Relaxed structures: Sr2CaPbTe4

In Sr2CaPbTe4, every Ca atom was replaced by Mn or Cu. Each began in the structure of Sr2CaPbTe4, and the atoms and the lattice relaxed within its symmetry.

Sr2CaPbTe4 (P2/m), relaxed in optPBE-vdW (VASP):
{"group": "P2/m", "cell": {"a": 8.102, "b": 4.682, "c": 8.131, "beta": 109.45}, "sites": [["Ca", "1e", 0.5, 0.5, 0], ["Pb", "1g", 0.5, 0, 0.5], ["Sr", "1a", 0, 0, 0], ["Sr", "1f", 0, 0.5, 0.5], ["Te", "2m", 0.2598, 0, 0.7577], ["Te", "2n", 0.2566, 0.5, 0.2472]]}

Sr2MnPbTe4 (P2/m), spin-polarized, relaxed in PBEsol (our DFT code):
{"group": "P2/m", "cell": {"a": 7.775, "b": 4.493, "c": 7.835, "beta": 109.29}, "sites": [["Mn", "1e", 0.5, 0.5, 0], ["Pb", "1g", 0.5, 0, 0.5], ["Sr", "1a", 0, 0, 0], ["Sr", "1f", 0, 0.5, 0.5], ["Te", "2m", 0.2803, 0, 0.7762], ["Te", "2n", 0.2694, 0.5, 0.2375]]}

Sr2MnPbTe4 (P2/m), spin-polarized, relaxed in optPBE-vdW (VASP):
{"group": "P2/m", "cell": {"a": 7.928, "b": 4.596, "c": 8.004, "beta": 109.37}, "sites": [["Mn", "1e", 0.5, 0.5, 0], ["Pb", "1g", 0.5, 0, 0.5], ["Sr", "1a", 0, 0, 0], ["Sr", "1f", 0, 0.5, 0.5], ["Te", "2m", 0.2764, 0, 0.7736], ["Te", "2n", 0.2664, 0.5, 0.2381]]}

Sr2MnPbTe4 (P2/m), spin-polarized, relaxed in HSE06 (our DFT code):
{"group": "P2/m", "cell": {"a": 7.905, "b": 4.565, "c": 7.942, "beta": 109.37}, "sites": [["Mn", "1e", 0.5, 0.5, 0], ["Pb", "1g", 0.5, 0, 0.5], ["Sr", "1a", 0, 0, 0], ["Sr", "1f", 0, 0.5, 0.5], ["Te", "2m", 0.2762, 0, 0.7721], ["Te", "2n", 0.2666, 0.5, 0.2406]]}

Sr2CuPbTe4 (P2/m), relaxed in PBEsol (our DFT code):
{"group": "P2/m", "cell": {"a": 8.017, "b": 4.287, "c": 8.018, "beta": 111.03}, "sites": [["Cu", "1f", 0, 0.5, 0.5], ["Pb", "1g", 0.5, 0, 0.5], ["Sr", "1a", 0, 0, 0], ["Sr", "1e", 0.5, 0.5, 0], ["Te", "2m", 0.1974, 0, 0.6902], ["Te", "2n", 0.2603, 0.5, 0.2445]]}

Sr2CuPbTe4 (P2/m), relaxed in optPBE-vdW (VASP):
{"group": "P2/m", "cell": {"a": 8.199, "b": 4.417, "c": 8.245, "beta": 112.0}, "sites": [["Cu", "1e", 0.5, 0.5, 0], ["Pb", "1g", 0.5, 0, 0.5], ["Sr", "1a", 0, 0, 0], ["Sr", "1f", 0, 0.5, 0.5], ["Te", "2m", 0.304, 0, 0.7986], ["Te", "2n", 0.2387, 0.5, 0.2639]]}

Sr2CuPbTe4 (P2/m), relaxed in HSE06 (our DFT code):
{"group": "P2/m", "cell": {"a": 8.184, "b": 4.343, "c": 8.211, "beta": 111.97}, "sites": [["Cu", "1e", 0.5, 0.5, 0], ["Pb", "1g", 0.5, 0, 0.5], ["Sr", "1a", 0, 0, 0], ["Sr", "1f", 0, 0.5, 0.5], ["Te", "2m", 0.3084, 0, 0.8004], ["Te", "2n", 0.2386, 0.5, 0.2668]]}

Sr2MnPbTe4 (P2/m), held on the lattice of Sr2CaPbTe4, spin-polarized, relaxed in r2SCAN (our DFT code):
{"group": "P2/m", "cell": {"a": 8.066, "b": 4.658, "c": 8.088, "beta": 109.44}, "sites": [["Mn", "1e", 0.5, 0.5, 0], ["Pb", "1g", 0.5, 0, 0.5], ["Sr", "1a", 0, 0, 0], ["Sr", "1f", 0, 0.5, 0.5], ["Te", "2m", 0.2761, 0, 0.772], ["Te", "2n", 0.267, 0.5, 0.24]]}

Sr2MnPbTe4 (P2/m), held on the lattice of Sr2CaPbTe4, spin-polarized, relaxed in PBEsol (our DFT code):
{"group": "P2/m", "cell": {"a": 7.951, "b": 4.591, "c": 7.975, "beta": 109.43}, "sites": [["Mn", "1e", 0.5, 0.5, 0], ["Pb", "1g", 0.5, 0, 0.5], ["Sr", "1a", 0, 0, 0], ["Sr", "1f", 0, 0.5, 0.5], ["Te", "2m", 0.2802, 0, 0.7757], ["Te", "2n", 0.2702, 0.5, 0.2376]]}

Sr2MnPbTe4 (P2/m), held on the lattice of Sr2CaPbTe4, spin-polarized, relaxed in optPBE-vdW (VASP):
{"group": "P2/m", "cell": {"a": 8.102, "b": 4.683, "c": 8.131, "beta": 109.45}, "sites": [["Mn", "1e", 0.5, 0.5, 0], ["Pb", "1g", 0.5, 0, 0.5], ["Sr", "1a", 0, 0, 0], ["Sr", "1f", 0, 0.5, 0.5], ["Te", "2m", 0.276, 0, 0.773], ["Te", "2n", 0.2663, 0.5, 0.2384]]}

Sr2MnPbTe4 (P2/m), held on the lattice of Sr2CaPbTe4, spin-polarized, relaxed in HSE06 (our DFT code):
{"group": "P2/m", "cell": {"a": 8.055, "b": 4.651, "c": 8.073, "beta": 109.44}, "sites": [["Mn", "1e", 0.5, 0.5, 0], ["Pb", "1g", 0.5, 0, 0.5], ["Sr", "1a", 0, 0, 0], ["Sr", "1f", 0, 0.5, 0.5], ["Te", "2m", 0.2761, 0, 0.7716], ["Te", "2n", 0.2669, 0.5, 0.2409]]}
